YAuSi (P-62m)

This crystal was derived from YAgSi (P-62m) by replacing Ag by Au.

Method
Our DFT code relaxed the cell in PBEsol, with our DFT code's soft PAW datasets, plane waves to 420 eV, Gaussian smearing of 0.1 eV. A copy was also relaxed with the hybrid HSE06 (our DFT code), the machine-learned potential PET-OMat-S and r2SCAN (our DFT code).

Computing times, on virtual CPUs of a shared AMD EPYC server
Method | k-points | One run
PBEsol (our DFT code) | 5×5×8 | 33 s on 1 CPU
r2SCAN (our DFT code) | 5×5×8 | 48 s on 1 CPU
OFR2 (VASP) | 5×5×8 | not given
HSE06 (our DFT code) | 5×5×8 | 60 s on 6 CPUs
PET-OMat-S | n/a | under 1 s on 1 CPU
One run is the wall time to compute the 9-atom cell from scratch, at fixed geometry with those k-points, plus any analysis of its bands, orbitals and charges, which differs between methods.

HSE06 tends to make a metal's bands too wide and its moments too large, so a GGA is often nearer to measurement. The density of states is a broadened average over interpolated bands, and can be 20% or more from the value at the Fermi level itself.

Properties
Property | PBEsol | HSE06 | PET-OMat-S | r2SCAN
Formation energy (eV/atom) | −0.881 | −0.875 | −0.794 | −0.864
Volume per atom (Å³) | 18.99 | 19.56 | 19.82 | 19.60
Bulk modulus (GPa) | 115 | n/a | 97 | n/a
Density of states at E_F (states/eV per atom) | 0.19 | 0.12 | n/a | 0.15
Shear modulus (GPa) | 58 | n/a | 42 | n/a
Debye temperature from elasticity (K) | 314 | n/a | 269 | n/a
Highest phonon at Γ (cm⁻¹) | 304 | n/a | 281 | n/a

It has no band gap in PBEsol. It has none in HSE06 either.

Experiment
A sample of this composition has been made, with a cell that fits P63mc (Fornasini et al., 1992).

Stability
At 0 K, PBEsol finds no imaginary vibration in a supercell of 108 atoms.

Structure
The crystal is hexagonal (P-62m). Its primitive cell in extended XYZ format, in Å:
9
Lattice="6.9104 0 0 -3.4552 5.9845 0 0 0 4.1333" pbc="T T T"
Si 0 0 0
Si 3.455 1.995 2.067
Si 0 3.99 2.067
Y -2.022 3.502 0
Y 4.044 0 0
Y 1.433 2.483 0
Au -0.894 1.548 2.067
Au 1.787 0 2.067
Au 2.562 4.437 2.067